HfRuNiSi2 (I-4m2)

HfRuNiSi2 was derived from HfCoNiSi2 (I-4m2; itself made from Co2HfSi2 by substitution) by replacing Co by Ru.

Structure relaxed by PBE in the program VASP. Relaxed separately: the machine-learned potential SevenNet-0.

Computing times, on virtual CPUs of a shared server
Method | k-points | One run
PBE (VASP) | 10×10×10 | 2.3 min on 1 CPU
SCAN (VASP) | 10×10×10 | 8 min on 2 CPUs
SevenNet-0 | n/a | under 1 s on 1 CPU
One run is the wall time to compute the 5-atom cell from scratch, at fixed geometry with those k-points, plus any analysis of its bands, orbitals and charges, which differs between methods.

The density of states is a broadened average over interpolated bands, and can be 20% or more from the value at the Fermi level itself. The properties listed below are for a state with no moment on Ni.

The crystal is tetragonal (I-4m2). Its primitive cell in extended XYZ format, in Å:
5
Lattice="0 -3.8243 0 -3.8243 0 0 1.9122 -1.9122 -4.9646" pbc="T T T"
Si -1.912 -1.912 -1.155
Si 0 -3.824 -3.809
Ru -1.912 -3.824 -2.482
Ni 0 -1.912 -2.482
Hf 0 0 0

At 0 K, SevenNet-0 finds no imaginary vibration in a supercell of 40 atoms.

Property | Method and value
Formation energy (eV/atom) | PBE gives −0.721, SevenNet-0 gives −0.774
Volume per atom (Å³) | PBE gives 14.52, SevenNet-0 gives 14.61
Bulk modulus (GPa) | SevenNet-0 gives 186
Density of states at E_F (states/eV per atom) | PBE gives 0.48

It has no band gap in PBE, and the states at the Fermi level are mainly Ru d and Hf d.